Relaxed structures: EuPO4

One point defect at a time was put into EuPO4: O vacancy (site 2 of 4); O vacancy (site 4 of 4); Eu interstitial. The perfect cell has 24 atoms. Its lattice was held, and the atoms relaxed.

EuPO4 (P21/c), spin-polarized, relaxed in PBEsol:
{"group": "P2_1/c", "cell": {"a": 6.341, "b": 6.895, "c": 8.023, "beta": 126.05}, "sites": [["Eu", "4e", 0.1831, 0.1578, 0.2824], ["O", "4e", 0.1152, 0.6639, 0.6156], ["O", "4e", 0.1874, 0.5038, 0.2504], ["O", "4e", 0.3388, 0.6039, 0.0249], ["O", "4e", 0.4089, 0.2131, 0.1232], ["P", "4e", 0.3086, 0.6631, 0.1958]]}

EuPO4 (P21/c), spin-polarized, relaxed in r2SCAN:
{"group": "P2_1/c", "cell": {"a": 6.365, "b": 6.908, "c": 8.056, "beta": 126.37}, "sites": [["Eu", "4e", 0.1839, 0.1583, 0.2788], ["O", "4e", 0.1196, 0.6639, 0.6168], ["O", "4e", 0.1884, 0.5053, 0.2503], ["O", "4e", 0.3393, 0.6033, 0.0277], ["O", "4e", 0.409, 0.2124, 0.1218], ["P", "4e", 0.3099, 0.6627, 0.1969]]}

A neutral O vacancy (site 2 of 4) in EuPO4 (P21/c), 24-atom cell, spin-polarized, relaxed in PBEsol:
23
Lattice="-6.3405 0 -0.007 -1.6123 0 -6.4891 0 -6.8953 0" pbc="T T T"
O -3.402 -4.202 -6.469
O -5.848 -2.543 -6.419
O -1.597 -1.307 -5.687
O -6.005 -5.161 -5.624
P -6.866 -2.327 -5.312
O -4.113 -6.851 -5.05
Eu -3.837 -2.323 -5.067
Eu -1.888 -5.815 -4.655
P -5.062 -5.743 -4.541
O -6.152 -2.235 -3.985
O -4.13 -4.655 -3.923
O -6.055 -6.291 -3.503
O -2.013 -0.647 -3.119
O -3.847 -2.258 -2.577
O -1.864 -4.734 -2.418
P -2.967 -1.109 -1.997
Eu -6.178 -1.092 -1.863
O -3.954 -0.01 -1.553
O -6.192 -3.495 -1.496
Eu -4.046 -4.522 -1.428
P -0.914 -4.574 -1.211
O -2.011 -1.573 -0.886
O -6.496 -5.856 -0.796

A neutral O vacancy (site 2 of 4) in EuPO4 (P21/c), 24-atom cell, spin-polarized, relaxed in r2SCAN:
23
Lattice="-6.3649 0 0.0117 -1.5993 0 -6.4834 0 -6.9083 0" pbc="T T T"
O -5.91 -2.581 -6.378
O -1.57 -1.287 -5.664
O -5.991 -5.238 -5.63
P -6.915 -2.359 -5.254
Eu -3.851 -2.322 -5.07
O -4.097 -6.862 -4.992
Eu -1.849 -5.834 -4.671
P -5.058 -5.757 -4.522
O -6.13 -2.168 -3.978
O -4.149 -4.642 -3.94
O -6.036 -6.264 -3.462
O -1.992 -0.636 -3.075
O -3.816 -2.259 -2.56
O -1.885 -4.762 -2.421
P -2.957 -1.107 -1.981
Eu -6.194 -1.103 -1.818
O -6.244 -3.52 -1.52
O -3.947 -0.019 -1.544
Eu -4.073 -4.528 -1.437
P -0.935 -4.586 -1.228
O -2.02 -1.572 -0.864
O -6.544 -5.858 -0.784
O -1.807 -4.205 -0.009

A neutral O vacancy (site 4 of 4) in EuPO4 (P21/c), 24-atom cell, spin-polarized, relaxed in PBEsol:
23
Lattice="-6.3405 0 -0.007 -1.6123 0 -6.4891 0 -6.8953 0" pbc="T T T"
O -5.871 -3.063 -6.121
O -7.656 -1.219 -5.841
P -6.883 -2.382 -5.159
O -4.072 -6.824 -5.069
Eu -3.745 -2.336 -5.062
Eu -1.909 -5.777 -4.704
O -1.595 -3.413 -4.698
P -4.957 -5.713 -4.537
O -5.955 -1.894 -4.038
O -4.115 -4.589 -3.929
O -6.149 -6.095 -3.691
O -2.097 -0.741 -3.193
O -1.905 -4.989 -2.369
O -3.88 -2.305 -2.424
P -3.014 -1.092 -1.996
Eu -6.233 -1.077 -1.86
O -4.033 -6.865 -1.668
O -6.355 -3.426 -1.61
Eu -4.095 -4.472 -1.44
P -0.967 -4.574 -1.229
O -2.07 -1.411 -0.827
O -6.343 -5.709 -0.742
O -1.933 -4.249 -0.056

A neutral O vacancy (site 4 of 4) in EuPO4 (P21/c), 24-atom cell, spin-polarized, relaxed in r2SCAN:
23
Lattice="-6.3649 0 0.0117 -1.5993 0 -6.4834 0 -6.9083 0" pbc="T T T"
O -5.887 -2.972 -6.159
O -7.674 -1.192 -5.781
P -6.892 -2.371 -5.155
O -4.07 -6.851 -5.001
Eu -3.766 -2.349 -5.032
O -1.563 -3.424 -4.751
Eu -1.912 -5.804 -4.663
P -4.998 -5.724 -4.572
O -5.978 -1.929 -4.013
O -4.138 -4.609 -3.945
O -6.137 -6.113 -3.65
O -2.082 -0.743 -3.144
O -1.91 -4.992 -2.372
O -3.853 -2.312 -2.415
P -3.001 -1.106 -1.963
Eu -6.245 -1.079 -1.826
O -4.014 -6.906 -1.615
O -6.384 -3.446 -1.607
Eu -4.111 -4.497 -1.449
P -0.976 -4.577 -1.235
O -2.055 -1.43 -0.809
O -6.397 -5.714 -0.725
O -1.945 -4.233 -0.088

A neutral Eu interstitial in EuPO4 (P21/c), 24-atom cell, spin-polarized, relaxed in PBEsol:
25
Lattice="-6.3405 0 -0.007 -1.6123 0 -6.4891 0 -6.8953 0" pbc="T T T"
O -1.514 -1.105 -5.8
O -5.863 -5.142 -5.469
P -6.973 -2.303 -5.461
O -1.623 -3.486 -5.291
Eu -3.967 -2.259 -5.222
O -3.97 -6.773 -4.946
Eu -1.662 -5.944 -4.662
P -4.854 -5.632 -4.425
O -6.22 -2.118 -4.122
O -3.897 -4.503 -3.893
O -5.746 -6.076 -3.241
Eu -1.857 -3.133 -3.089
O -2.025 -0.7 -3.097
O -3.921 -2.103 -2.558
O -1.871 -5.235 -2.267
P -2.996 -0.992 -1.924
Eu -6.06 -1.016 -1.8
O -6.467 -3.571 -1.613
O -3.904 -6.858 -1.31
Eu -4.277 -4.594 -1.314
P -1.03 -4.734 -1.064
O -1.992 -1.607 -0.936
O -6.414 -5.806 -0.569
O -2.096 -4.241 -0.103
O -4.334 -2.526 -0.065

A neutral Eu interstitial in EuPO4 (P21/c), 24-atom cell, spin-polarized, relaxed in r2SCAN:
25
Lattice="-6.3649 0 0.0117 -1.5993 0 -6.4834 0 -6.9083 0" pbc="T T T"
O -1.492 -1.114 -5.791
O -5.861 -5.138 -5.444
P -6.98 -2.305 -5.438
O -1.596 -3.482 -5.288
Eu -3.964 -2.264 -5.207
O -3.989 -6.774 -4.944
Eu -1.651 -5.956 -4.661
P -4.86 -5.641 -4.413
O -6.237 -2.116 -4.104
O -3.907 -4.521 -3.882
O -5.746 -6.089 -3.236
Eu -1.861 -3.141 -3.081
O -2.065 -0.705 -3.097
O -3.936 -2.103 -2.529
O -1.85 -5.256 -2.257
P -3.01 -0.994 -1.916
Eu -6.077 -1.017 -1.781
O -6.496 -3.59 -1.583
O -3.903 -6.872 -1.303
Eu -4.291 -4.599 -1.302
P -1.025 -4.753 -1.06
O -2.008 -1.603 -0.939
O -6.434 -5.813 -0.55
O -2.081 -4.261 -0.103
O -4.361 -2.526 -0.04
